Relaxed structures: BaSrTi2O6

In BaSrTi2O6, every Ti atom was replaced by Zr, Ru or Hf. Each began in the structure of BaSrTi2O6, and the atoms and the lattice relaxed within its symmetry.

BaSrHf2O6 (Fm-3m), unstable to distortion according to a learned potential, relaxed in PBEsol (GPAW):
{"group": "Fm-3m", "cell": {"a": 8.285}, "sites": [["Ba", "4a", 0, 0, 0], ["Hf", "8c", 0.25, 0.25, 0.25], ["O", "24d", 0, 0.25, 0.25], ["Sr", "4b", 0, 0, 0.5]]}
